Relaxed structures: Ti2N

One point defect at a time was put into Ti2N: N vacancy; Ti vacancy; H interstitial. The perfect cell has 24 atoms. Its lattice was held, and the atoms relaxed.

A neutral H interstitial in Ti2N (P42/mnm), 24-atom cell, relaxed in r2SCAN (VASP):
{"group": "I-4", "cell": {"a": 6.991, "c": 12.111}, "sites": [["H", "2a", 0, 0, 0], ["N", "8g", 0.2489, 0.2497, 0.5629], ["N", "8g", 0.2497, 0.2498, 0.8126], ["Ti", "8g", 0.0464, 0.7477, 0.0632], ["Ti", "8g", 0.0468, 0.7503, 0.3124], ["Ti", "8g", 0.0471, 0.7498, 0.5622], ["Ti", "8g", 0.0474, 0.747, 0.8115]]}
